Orthorhombic SnHg3S4 from first principles

SnHg3S4 was modelled from SnGe3Te4 (Cmmm; itself made from GeTe by substitution) by replacing Te by S, then replacing Ge by Hg.

Structure relaxed by PBE in the program GPAW. Relaxed separately: the machine-learned potential PET-OMAD-S.

Computing times, on virtual CPUs of a shared server
Method | k-points | One run
PBE (GPAW) | 6×6×10 | 2.7 min on 8 CPUs
PET-OMAD-S | n/a | under 1 s on 1 CPU
One run is the wall time to compute the 8-atom cell from scratch, at fixed geometry with those k-points, plus any analysis of its bands, orbitals and charges, which differs between methods.

A machine-learned potential finds that this structure, once disturbed, distorts and gains at least 84 meV per atom. The density of states is a broadened average over interpolated bands, and can be 20% or more from the value at the Fermi level itself. The formation energy's elemental references include the S8 molecule.

The crystal is orthorhombic (Cmmm). Its primitive cell in extended XYZ format, in Å:
8
Lattice="3.9774 -5.5936 0 3.9774 5.5936 0 0 0 3.9886" pbc="T T T"
Hg 0 0 0
Hg 1.989 2.797 1.994
Hg 1.989 -2.797 1.994
Sn 3.977 0 0
S 3.977 2.776 0
S 3.977 -2.776 0
S 2.042 0 1.994
S 5.913 0 1.994

At 0 K, PET-OMAD-S finds it unstable, with imaginary vibration in a supercell of 64 atoms (down to 47i cm⁻¹).

Method | Formation energy (eV/atom) | Volume per atom (Å³) | Bulk modulus (GPa) | Density of states at E_F (states/eV per atom)
PBE | −0.144 | 22.18 | n/a | 0.25
PET-OMAD-S | −0.207 | 20.77 | 76 | n/a

It has no band gap in PBE, and the states at the Fermi level are mainly S p and Hg s. In VASP, PBE gives a formation energy of −0.094 eV/atom.